Relaxed structures: La2PdAl6

The outermost plane of Al on both faces of a (10-10) film of La2PdAl6 was replaced by Zn, Ga or In. The film has 18 atoms in its cell. They relaxed, at the in-plane lattice that an earlier step gave it.

A (10-10) film of La2PdAl6, about 10 Å thick (on the ordered crystal's own axes), relaxed in PBEsol:
18
Lattice="6.0455 0 0 0 5.7412 0 0 0 21.8375" pbc="T T F"
La 0 4.667 6.517
Al 3.023 3.888 6.678
Al 1.47 1.844 7.373
Al 4.575 1.844 7.373
Pd 3.023 0.065 8.299
Al 1.444 3.947 9.178
Al 4.602 3.947 9.178
La 0 0.99 10.051
Al 3.023 1.885 10.083
Al 0 3.857 11.755
La 3.023 4.751 11.787
Al 1.579 1.795 12.66
Al 4.467 1.795 12.66
Pd 0 5.677 13.538
Al 1.553 3.897 14.464
Al 4.493 3.897 14.464
Al 0 1.853 15.16
La 3.023 1.074 15.32

A (10-10) film of La2PdAl6, about 10 Å thick (on the ordered crystal's own axes), with Zn for the outermost Al, relaxed in PBEsol:
18
Lattice="6.0455 0 0 0 5.7412 0 0 0 21.8027" pbc="T T F"
La 0 4.653 6.494
Zn 3.023 3.815 6.791
Al 1.477 1.824 7.302
Al 4.568 1.824 7.302
Pd 3.023 0.098 8.324
Al 1.432 3.962 9.135
Al 4.614 3.962 9.135
La 0 1.037 10.032
Al 3.023 1.901 10.071
Al 0 3.84 11.732
La 3.023 4.705 11.771
Al 1.591 1.779 12.667
Al 4.455 1.779 12.667
Pd 0 5.643 13.478
Al 1.545 3.917 14.501
Al 4.5 3.917 14.501
Zn 0 1.926 15.012
La 3.023 1.088 15.308

A (10-10) film of La2PdAl6, about 10 Å thick (on the ordered crystal's own axes), with Ga for the outermost Al, relaxed in PBEsol:
18
Lattice="6.0455 0 0 0 5.7412 0 0 0 21.8027" pbc="T T F"
La 0 4.665 6.514
Ga 3.023 3.869 6.607
Al 1.489 1.867 7.366
Al 4.556 1.867 7.366
Pd 3.023 0.071 8.279
Al 1.452 3.954 9.171
Al 4.594 3.954 9.171
La 0 0.995 10.022
Al 3.023 1.877 10.066
Al 0 3.865 11.737
La 3.023 4.746 11.781
Al 1.571 1.787 12.632
Al 4.475 1.787 12.632
Pd 0 5.67 13.523
Al 1.533 3.874 14.436
Al 4.512 3.874 14.436
Ga 0 1.872 15.196
La 3.023 1.077 15.289

A (10-10) film of La2PdAl6, about 10 Å thick (on the ordered crystal's own axes), with In for the outermost Al, relaxed in PBEsol:
18
Lattice="6.0455 0 0 0 5.7412 0 0 0 21.8027" pbc="T T F"
In 3.023 3.864 6.309
La 0 4.718 6.451
Al 1.44 1.83 7.389
Al 4.605 1.83 7.389
Pd 3.023 0.078 8.337
Al 1.427 3.963 9.124
Al 4.618 3.963 9.124
La 0 1.014 10.062
Al 3.023 1.912 10.051
La 3.023 4.727 11.741
Al 0 3.83 11.752
Al 1.596 1.778 12.678
Al 4.45 1.778 12.678
Pd 0 5.663 13.465
Al 1.582 3.912 14.414
Al 4.463 3.912 14.414
La 3.023 1.023 15.352
In 0 1.877 15.493
